Relaxed structures: W2Ti3V3Si8

In W2Ti3V3Si8, one W atom in 4 (next to 6 Si, 2 Ti and 4 W) was replaced by Mn, Zr or Mo. All runs used one cell of 32 atoms, in which the atoms and the lattice relaxed.

W2Ti3V3Si8 (Pmm2), relaxed in r2SCAN:
{"group": "Pmm2", "cell": {"a": 2.983, "b": 7.924, "c": 9.506}, "sites": [["Si", "2g", 0, 0.2517, 0.6917], ["Si", "2g", 0, 0.2531, 0.1912], ["Si", "2h", 0.5, 0.2462, 0.4281], ["Si", "2h", 0.5, 0.2516, 0.9357], ["Ti", "1a", 0, 0, 0.0183], ["Ti", "1b", 0, 0.5, 0.0114], ["Ti", "1b", 0, 0.5, 0.5121], ["V", "1c", 0.5, 0, 0.2594], ["V", "1d", 0.5, 0.5, 0.2647], ["V", "1d", 0.5, 0.5, 0.7607], ["W", "1a", 0, 0, 0.5107], ["W", "1c", 0.5, 0, 0.7632]]}

W2Ti3V3Si8 (Pmm2), relaxed in PBEsol:
{"group": "Pmm2", "cell": {"a": 2.939, "b": 7.915, "c": 9.547}, "sites": [["Si", "2g", 0, 0.2525, 0.6899], ["Si", "2g", 0, 0.253, 0.1899], ["Si", "2h", 0.5, 0.2466, 0.4275], ["Si", "2h", 0.5, 0.252, 0.9352], ["Ti", "1a", 0, 0, 0.0194], ["Ti", "1b", 0, 0.5, 0.013], ["Ti", "1b", 0, 0.5, 0.5126], ["V", "1c", 0.5, 0, 0.2605], ["V", "1d", 0.5, 0.5, 0.2654], ["V", "1d", 0.5, 0.5, 0.7617], ["W", "1a", 0, 0, 0.512], ["W", "1c", 0.5, 0, 0.7643]]}

W2Ti3V3Si8 (Pmm2), relaxed in HSE03:
{"group": "Pmm2", "cell": {"a": 3.051, "b": 7.874, "c": 9.281}, "sites": [["Si", "2g", 0, 0.2521, 0.6937], ["Si", "2g", 0, 0.255, 0.1924], ["Si", "2h", 0.5, 0.2474, 0.4308], ["Si", "2h", 0.5, 0.2511, 0.9413], ["Ti", "1a", 0, 0, 0.0177], ["Ti", "1b", 0, 0.5, 0.0062], ["Ti", "1b", 0, 0.5, 0.5092], ["V", "1c", 0.5, 0, 0.256], ["V", "1d", 0.5, 0.5, 0.2615], ["V", "1d", 0.5, 0.5, 0.7592], ["W", "1a", 0, 0, 0.5053], ["W", "1c", 0.5, 0, 0.7624]]}

W2Ti3V3Si8 (Pmm2), relaxed in HSE06:
{"group": "Pmm2", "cell": {"a": 3.066, "b": 7.849, "c": 9.241}, "sites": [["Si", "2g", 0, 0.2522, 0.6942], ["Si", "2g", 0, 0.2553, 0.1928], ["Si", "2h", 0.5, 0.2475, 0.4314], ["Si", "2h", 0.5, 0.2509, 0.9428], ["Ti", "1a", 0, 0, 0.0174], ["Ti", "1b", 0, 0.5, 0.0052], ["Ti", "1b", 0, 0.5, 0.5081], ["V", "1c", 0.5, 0, 0.2549], ["V", "1d", 0.5, 0.5, 0.2604], ["V", "1d", 0.5, 0.5, 0.7588], ["W", "1a", 0, 0, 0.5045], ["W", "1c", 0.5, 0, 0.7623]]}

Mn substituting for W (next to 6 Si, 2 Ti and 4 W) in W2Ti3V3Si8 (Pmm2), 1 in 4, relaxed in r2SCAN:
32
Lattice="5.8424 0 0 0 -7.8988 0 -2.9212 0 -9.6017" pbc="T T T"
Si -1.461 -5.944 -8.897
Si 1.461 -5.909 -8.936
Si -1.461 -1.955 -8.897
Si 1.461 -1.99 -8.936
Mn -1.461 0 -7.379
V -1.461 -3.949 -7.323
V 1.461 -3.949 -7.29
W 1.461 0 -7.315
Si -0.093 -5.966 -6.673
Si 3.014 -5.966 -6.673
Si -0.093 -1.933 -6.673
Si 3.014 -1.933 -6.673
Ti 0.007 -3.949 -4.97
Ti 2.915 -3.949 -4.97
W -0.006 0 -4.958
W 2.928 0 -4.958
Si 1.461 -5.971 -4.114
Si 4.382 -5.951 -4.103
Si 1.461 -1.928 -4.114
Si 4.382 -1.948 -4.103
V 1.461 -3.949 -2.555
V 4.382 -3.949 -2.563
V 1.461 0 -2.474
V 4.382 0 -2.507
Si 0 -5.904 -1.816
Si 2.921 -5.904 -1.816
Si 0 -1.994 -1.816
Si 2.921 -1.994 -1.816
Ti 0.006 -3.949 -0.11
Ti 2.915 -3.949 -0.11
Ti 0.011 0 -0.147
Ti 2.91 0 -0.147

Mn substituting for W (next to 6 Si, 2 Ti and 4 W) in W2Ti3V3Si8 (Pmm2), 1 in 4, relaxed in PBEsol:
32
Lattice="5.7908 0 0 0 -7.8817 0 -2.8954 0 -9.5926" pbc="T T T"
Si -1.448 -5.931 -8.89
Si 1.448 -5.894 -8.941
Si -1.448 -1.95 -8.89
Si 1.448 -1.987 -8.941
Mn -1.448 0 -7.366
V -1.448 -3.941 -7.322
V 1.448 -3.941 -7.29
W 1.448 0 -7.32
Si -0.079 -5.944 -6.653
Si 2.975 -5.944 -6.653
Si -0.079 -1.938 -6.653
Si 2.975 -1.938 -6.653
Ti 0.006 -3.941 -4.963
Ti 2.889 -3.941 -4.963
W -0.006 0 -4.957
W 2.902 0 -4.957
Si 1.448 -5.95 -4.11
Si 4.343 -5.933 -4.097
Si 1.448 -1.932 -4.11
Si 4.343 -1.949 -4.097
V 1.448 -3.941 -2.555
V 4.343 -3.941 -2.56
V 1.448 0 -2.481
V 4.343 0 -2.509
Si 0.003 -5.891 -1.804
Si 2.892 -5.891 -1.804
Si 0.003 -1.99 -1.804
Si 2.892 -1.99 -1.804
Ti 0.012 0 -0.156
Ti 2.884 0 -0.156
Ti 0.007 -3.941 -0.118
Ti 2.888 -3.941 -0.118

Mn substituting for W (next to 6 Si, 2 Ti and 4 W) in W2Ti3V3Si8 (Pmm2), 1 in 4, relaxed in HSE03 (doubtful: it relaxed to a cell whose proportions differ from the given one's by over 8%):
32
Lattice="6.0825 0 0 0 -7.8142 0 -3.0412 0 -9.2548" pbc="T T T"
Si 1.521 -5.862 -8.703
Si 1.521 -1.952 -8.703
Si -1.521 -5.88 -8.646
Si -1.521 -1.934 -8.646
Mn -1.521 0 -7.098
V -1.521 -3.907 -7.036
V 1.521 -3.907 -6.999
W 1.521 0 -7.018
Si -0.11 -5.904 -6.458
Si 3.151 -5.904 -6.458
Si -0.11 -1.91 -6.458
Si 3.151 -1.91 -6.458
Ti 0.001 -3.907 -4.754
Ti 3.041 -3.907 -4.754
W -0.013 0 -4.687
W 3.055 0 -4.687
Si 1.521 -5.887 -4.032
Si 4.562 -5.871 -3.976
Si 1.521 -1.927 -4.032
Si 4.562 -1.944 -3.976
V 1.521 -3.907 -2.423
V 4.562 -3.907 -2.423
V 1.521 0 -2.356
V 4.562 0 -2.383
Si 0.009 -5.817 -1.77
Si 3.032 -5.817 -1.77
Si 0.009 -1.997 -1.77
Si 3.032 -1.997 -1.77
Ti 0.02 0 -0.129
Ti 3.021 0 -0.129
Ti 0.004 -3.907 -0.029
Ti 3.037 -3.907 -0.029

Mn substituting for W (next to 6 Si, 2 Ti and 4 W) in W2Ti3V3Si8 (Pmm2), 1 in 4, relaxed in HSE06 (doubtful: it relaxed to a cell whose proportions differ from the given one's by over 8%):
32
Lattice="6.1365 0 0 0 -7.7841 0 -3.0682 0 -9.1751" pbc="T T T"
Si 1.534 -5.842 -8.65
Si 1.534 -1.942 -8.65
Si -1.534 -5.855 -8.585
Si -1.534 -1.929 -8.585
V -1.534 -3.892 -6.967
Mn -1.534 0 -7.034
W 1.534 0 -6.955
V 1.534 -3.892 -6.93
Si -0.107 -5.876 -6.415
Si 3.175 -5.876 -6.415
Si -0.107 -1.908 -6.415
Si 3.175 -1.908 -6.415
Ti -0.003 -3.892 -4.694
Ti 3.071 -3.892 -4.694
W -0.017 0 -4.632
W 3.085 0 -4.632
Si 1.534 -5.863 -4.014
Si 1.534 -1.921 -4.014
Si 4.602 -5.847 -3.948
Si 4.602 -1.937 -3.948
V 1.534 -3.892 -2.393
V 4.602 -3.892 -2.384
V 1.534 0 -2.326
V 4.602 0 -2.342
Si 0.013 -5.792 -1.763
Si 3.056 -5.792 -1.763
Si 0.013 -1.992 -1.763
Si 3.056 -1.992 -1.763
Ti 0.022 0 -0.118
Ti 3.046 0 -0.118
Ti 0.005 -3.892 -0.013
Ti 3.063 -3.892 -0.013

Zr substituting for W (next to 6 Si, 2 Ti and 4 W) in W2Ti3V3Si8 (Pmm2), 1 in 4, relaxed in r2SCAN:
32
Lattice="6.177 0 0 0 -7.9322 0 -3.0885 0 -9.3308" pbc="T T T"
Si -1.544 -5.907 -8.947
Si -1.544 -2.025 -8.947
Si 1.544 -5.947 -8.715
Si 1.544 -1.985 -8.715
V -1.544 -3.966 -7.098
V 1.544 -3.966 -7.062
W 1.544 0 -7.093
Zr -1.544 0 -7.046
Si 0.084 -5.86 -6.468
Si 3.004 -5.86 -6.468
Si 0.084 -2.072 -6.468
Si 3.004 -2.072 -6.468
Ti 0.012 -3.966 -4.677
Ti 3.076 -3.966 -4.677
W 0.034 0 -4.667
W 3.055 0 -4.667
Si 4.633 -5.997 -4.121
Si 4.633 -1.935 -4.121
Si 1.544 -5.964 -3.945
Si 1.544 -1.968 -3.945
V 1.544 -3.966 -2.383
V 4.633 -3.966 -2.445
V 1.544 0 -2.386
V 4.633 0 -2.427
Si -0.061 -5.92 -1.821
Si 3.149 -5.92 -1.821
Si -0.061 -2.012 -1.821
Si 3.149 -2.012 -1.821
Ti -0.014 0 -0.162
Ti 3.103 0 -0.162
Ti 3.119 -3.966 -0.077
Ti 6.146 -3.966 -0.077

Zr substituting for W (next to 6 Si, 2 Ti and 4 W) in W2Ti3V3Si8 (Pmm2), 1 in 4, relaxed in PBEsol:
32
Lattice="5.8804 0 0 0 -7.9995 0 -2.9402 0 -9.5899" pbc="T T T"
Si -1.47 -5.947 -9.081
Si -1.47 -2.052 -9.081
Si 1.47 -5.994 -8.922
Si 1.47 -2.006 -8.922
V -1.47 -4 -7.313
V 1.47 -4 -7.3
Zr -1.47 0 -7.312
W 1.47 0 -7.344
Si 0.068 -5.928 -6.584
Si 2.873 -5.928 -6.584
Si 0.068 -2.072 -6.584
Si 2.873 -2.072 -6.584
Ti 0.003 -4 -4.868
Ti 2.937 -4 -4.868
W 0.023 0 -4.845
W 2.917 0 -4.845
Si 4.41 -6.044 -4.155
Si 4.41 -1.956 -4.155
Si 1.47 -6.022 -4.052
Si 1.47 -1.978 -4.052
V 4.41 -4 -2.556
V 1.47 -4 -2.539
V 1.47 0 -2.5
V 4.41 0 -2.524
Si -0.039 -5.977 -1.829
Si 2.979 -5.977 -1.829
Si -0.039 -2.023 -1.829
Si 2.979 -2.023 -1.829
Ti -0.024 -4 -0.155
Ti 2.964 -4 -0.155
Ti -0.007 0 -0.228
Ti 2.947 0 -0.228

Zr substituting for W (next to 6 Si, 2 Ti and 4 W) in W2Ti3V3Si8 (Pmm2), 1 in 4, relaxed in HSE03:
32
Lattice="6.183 0 0 0 -7.9156 0 -3.0915 0 -9.2725" pbc="T T T"
Si -1.546 -5.894 -8.876
Si -1.546 -2.022 -8.876
Si 1.546 -5.938 -8.685
Si 1.546 -1.977 -8.685
V -1.546 -3.958 -7.051
W 1.546 0 -7.059
V 1.546 -3.958 -7.015
Zr -1.546 0 -6.994
Si 0.086 -5.845 -6.437
Si 3.005 -5.845 -6.437
Si 0.086 -2.071 -6.437
Si 3.005 -2.071 -6.437
Ti 0.011 -3.958 -4.648
Ti 3.08 -3.958 -4.648
W 0.033 0 -4.617
W 3.058 0 -4.617
Si 4.637 -5.983 -4.101
Si 4.637 -1.933 -4.101
Si 1.546 -5.947 -3.929
Si 1.546 -1.969 -3.929
V 1.546 -3.958 -2.371
V 4.637 -3.958 -2.422
V 1.546 0 -2.375
V 4.637 0 -2.405
Si -0.059 -5.901 -1.802
Si 3.15 -5.901 -1.802
Si -0.059 -2.014 -1.802
Si 3.15 -2.014 -1.802
Ti -0.01 0 -0.17
Ti 3.102 0 -0.17
Ti 3.119 -3.958 -0.065
Ti 6.155 -3.958 -0.065

Zr substituting for W (next to 6 Si, 2 Ti and 4 W) in W2Ti3V3Si8 (Pmm2), 1 in 4, relaxed in HSE06:
32
Lattice="6.1823 0 0 0 -7.9074 0 -3.0911 0 -9.2629" pbc="T T T"
Si -1.546 -5.888 -8.868
Si -1.546 -2.019 -8.868
Si 1.546 -5.934 -8.678
Si 1.546 -1.974 -8.678
W 1.546 0 -7.054
V -1.546 -3.954 -7.046
V 1.546 -3.954 -7.007
Zr -1.546 0 -6.986
Si 0.086 -5.838 -6.433
Si 3.005 -5.838 -6.433
Si 0.086 -2.07 -6.433
Si 3.005 -2.07 -6.433
Ti 0.011 -3.954 -4.643
Ti 3.08 -3.954 -4.643
W 0.033 0 -4.61
W 3.058 0 -4.61
Si 4.637 -5.977 -4.099
Si 4.637 -1.93 -4.099
Si 1.546 -5.941 -3.924
Si 1.546 -1.966 -3.924
V 1.546 -3.954 -2.369
V 4.637 -3.954 -2.417
V 1.546 0 -2.369
V 4.637 0 -2.402
Si -0.061 -5.892 -1.798
Si 3.152 -5.892 -1.798
Si -0.061 -2.015 -1.798
Si 3.152 -2.015 -1.798
Ti -0.01 0 -0.172
Ti 3.101 0 -0.172
Ti 3.119 -3.954 -0.06
Ti 6.155 -3.954 -0.06

Mo substituting for W (next to 6 Si, 2 Ti and 4 W) in W2Ti3V3Si8 (Pmm2), 1 in 4, relaxed in r2SCAN:
32
Lattice="5.9632 0 0 0 -7.927 0 -2.9816 0 -9.5061" pbc="T T T"
Si -1.491 -5.935 -8.896
Si 1.491 -5.935 -8.882
Si -1.491 -1.992 -8.896
Si 1.491 -1.992 -8.882
Mo -1.491 0 -7.26
V -1.491 -3.964 -7.235
V 1.491 -3.964 -7.226
W 1.491 0 -7.244
Si -0.01 -5.937 -6.579
Si 2.992 -5.937 -6.579
Si -0.01 -1.99 -6.579
Si 2.992 -1.99 -6.579
Ti 0.002 -3.964 -4.873
Ti 2.98 -3.964 -4.873
W 0.002 0 -4.849
W 2.98 0 -4.849
Si 1.491 -5.975 -4.069
Si 4.472 -5.975 -4.078
Si 1.491 -1.952 -4.069
Si 4.472 -1.952 -4.078
V 1.491 -3.964 -2.515
V 4.472 -3.964 -2.521
V 1.491 0 -2.464
V 4.472 0 -2.468
Si -0.004 -5.919 -1.817
Si 2.985 -5.919 -1.817
Si -0.004 -2.008 -1.817
Si 2.985 -2.008 -1.817
Ti -0.001 0 -0.177
Ti 2.983 0 -0.177
Ti -0.002 -3.964 -0.107
Ti 2.984 -3.964 -0.107

Mo substituting for W (next to 6 Si, 2 Ti and 4 W) in W2Ti3V3Si8 (Pmm2), 1 in 4, relaxed in PBEsol:
32
Lattice="5.8727 0 0 0 -7.9162 0 -2.9364 0 -9.5481" pbc="T T T"
Si -1.468 -5.926 -8.927
Si 1.468 -5.924 -8.919
Si -1.468 -1.991 -8.927
Si 1.468 -1.992 -8.919
V -1.468 -3.958 -7.276
V 1.468 -3.958 -7.268
Mo -1.468 0 -7.301
W 1.468 0 -7.287
Si -0.01 -5.924 -6.592
Si 2.946 -5.924 -6.592
Si -0.01 -1.992 -6.592
Si 2.946 -1.992 -6.592
Ti 0.002 -3.958 -4.9
Ti 2.935 -3.958 -4.9
W 0.001 0 -4.886
W 2.935 0 -4.886
Si 1.468 -5.964 -4.082
Si 4.405 -5.963 -4.088
Si 1.468 -1.952 -4.082
Si 4.405 -1.953 -4.088
V 1.468 -3.958 -2.534
V 4.405 -3.958 -2.538
V 1.468 0 -2.485
V 4.405 0 -2.489
Si -0.002 -5.912 -1.812
Si 2.939 -5.912 -1.812
Si -0.002 -2.004 -1.812
Si 2.939 -2.004 -1.812
Ti -0.001 0 -0.187
Ti 2.937 0 -0.187
Ti -0.001 -3.958 -0.123
Ti 2.938 -3.958 -0.123

Mo substituting for W (next to 6 Si, 2 Ti and 4 W) in W2Ti3V3Si8 (Pmm2), 1 in 4, relaxed in HSE03:
32
Lattice="6.1044 0 0 0 -7.8745 0 -3.0522 0 -9.2698" pbc="T T T"
Si -1.526 -5.901 -8.724
Si 1.526 -5.901 -8.721
Si -1.526 -1.974 -8.724
Si 1.526 -1.973 -8.721
Mo -1.526 0 -7.07
W 1.526 0 -7.055
V -1.526 -3.937 -7.04
V 1.526 -3.937 -7.033
Si -0.013 -5.897 -6.435
Si 3.065 -5.897 -6.435
Si -0.013 -1.977 -6.435
Si 3.065 -1.977 -6.435
Ti 0.001 -3.937 -4.723
Ti 3.051 -3.937 -4.723
W 0.001 0 -4.676
W 3.051 0 -4.676
Si 1.526 -5.924 -3.998
Si 4.578 -5.926 -4.002
Si 1.526 -1.95 -3.998
Si 4.578 -1.949 -4.002
V 1.526 -3.937 -2.421
V 4.578 -3.937 -2.429
V 1.526 0 -2.375
V 4.578 0 -2.373
Si -0.002 -5.865 -1.783
Si 3.054 -5.865 -1.783
Si -0.002 -2.01 -1.783
Si 3.054 -2.01 -1.783
Ti 0.001 0 -0.165
Ti 3.052 0 -0.165
Ti -0.001 -3.937 -0.053
Ti 3.053 -3.937 -0.053

Mo substituting for W (next to 6 Si, 2 Ti and 4 W) in W2Ti3V3Si8 (Pmm2), 1 in 4, relaxed in HSE06:
32
Lattice="6.1281 0 0 0 -7.8533 0 -3.064 0 -9.2366" pbc="T T T"
Si -1.532 -5.885 -8.703
Si 1.532 -5.886 -8.703
Si -1.532 -1.968 -8.703
Si 1.532 -1.967 -8.703
V -1.532 -3.927 -7.011
V 1.532 -3.927 -7.005
Mo -1.532 0 -7.044
W 1.532 0 -7.029
Si -0.014 -5.88 -6.416
Si 3.078 -5.88 -6.416
Si -0.014 -1.973 -6.416
Si 3.078 -1.973 -6.416
Ti 0.001 -3.927 -4.697
Ti 3.063 -3.927 -4.697
W 0.001 0 -4.653
W 3.063 0 -4.653
Si 1.532 -5.907 -3.988
Si 4.596 -5.91 -3.992
Si 1.532 -1.946 -3.988
Si 4.596 -1.944 -3.992
V 1.532 -3.927 -2.404
V 4.596 -3.927 -2.412
V 1.532 0 -2.359
V 4.596 0 -2.355
Si -0.001 -5.846 -1.78
Si 3.065 -5.846 -1.78
Si -0.001 -2.007 -1.78
Si 3.065 -2.007 -1.78
Ti 0.001 0 -0.162
Ti 3.063 0 -0.162
Ti -0.001 -3.927 -0.045
Ti 3.065 -3.927 -0.045
